Relaxed structures: ErNbS4

In ErNbS4, every Er atom was replaced by La, Dy or Lu. Each began in the structure of ErNbS4, and the atoms and the lattice relaxed within its symmetry.

LaNbS4 (I-4m2), held on the lattice of ErNbS4, relaxed in PBEsol (VASP):
{"group": "I-4m2", "cell": {"a": 5.001, "c": 11.184}, "sites": [["La", "2a", 0, 0, 0], ["Nb", "2c", 0, 0.5, 0.25], ["S", "4e", 0, 0, 0.2538], ["S", "4f", 0, 0.5, 0.0414]]}
